Relaxed structures: TiN

In TiN, every Ti atom was replaced by Zr or Nb. Each began in the structure of TiN, and the atoms and the lattice relaxed within its symmetry.

ZrN (Fm-3m), held on the lattice of TiN, relaxed in PBE (Quantum ESPRESSO):
{"group": "Fm-3m", "cell": {"a": 4.247}, "sites": [["N", "4b", 0, 0, 0.5], ["Zr", "4a", 0, 0, 0]]}
